Computed properties of GaPTe2Se2 (P1)

GaPTe2Se2 was built from AlPS2Se2 (P1) by replacing Al by Ga, then replacing S by Te.

Method
We optimised the atoms and lattice with plane-wave r2SCAN in our DFT code. We then ran the hybrid HSE06 (our DFT code) and LDA+SOC (GPAW) on the result. For comparison we relaxed it with PBEsol (our DFT code).

Computing times, on virtual CPUs of a shared AMD EPYC server
Method | k-points | One run
r2SCAN (our DFT code) | 5×5×6 | 2.4 min on 1 CPU
PBEsol (our DFT code) | 5×5×6 | 73 s on 1 CPU
LDA+SOC (GPAW) | 5×5×6 | not given
r2SCAN+D3(BJ)-ATM (our DFT code) | 5×5×6 | 76 s on 1 CPU
mTASK (VASP) | 5×5×6 | not given
HSE06 (our DFT code) | 3×3×3 | 73 s on 1 CPU
HISS (our DFT code) | 3×3×3 | 78 s on 1 CPU
One run is the wall time to compute the 6-atom cell from scratch, at fixed geometry with those k-points, plus any analysis of its bands, orbitals and charges, which differs between methods.

The formation energy's elemental references include orthorhombic P.

Structure
The crystal is triclinic (P1). Its primitive cell in POSCAR format:
GaPTe2Se2
1.0
6.0891 -0.0344 -0.1939
-0.0656 6.1076 -0.1709
-3.042 -3.0477 5.1082
Ga P Te Se
1 1 2 2
Direct
0.9868 0.0208 0.001
0.2637 0.7585 0.4985
0.1632 0.6547 0.768
0.858 0.8353 0.229
0.3562 0.412 0.2644
0.6021 0.1121 0.7368

Ga has 2 Se at 2.44 and 2 Te at 2.64 Å.

Stability
At 0 K, r2SCAN finds no imaginary vibration at the zone centre.

Properties
Band gap (eV): r2SCAN gives 0.99, HSE06 gives 1.42, PBEsol gives 0.39, LDA+SOC gives 0.59
Formation energy (eV/atom): r2SCAN gives −0.208, PBEsol gives −0.118
Volume per atom (Å³): r2SCAN gives 30.52, PBEsol gives 28.17
Mean static permittivity: r2SCAN gives 11.7
Bulk modulus (GPa): PBEsol gives 21
Harmonic-mean electron mass (m_e): r2SCAN gives 0.640, PBEsol gives 0.638, LDA+SOC gives 0.667
Harmonic-mean hole mass (m_e): PBEsol gives 0.25, LDA+SOC gives 0.31
Long-wavelength refractive index: r2SCAN gives 2.86
Shear modulus (GPa): PBEsol gives 13

In r2SCAN the gap is indirect; the conduction edge is mainly Te p, Se p and P s.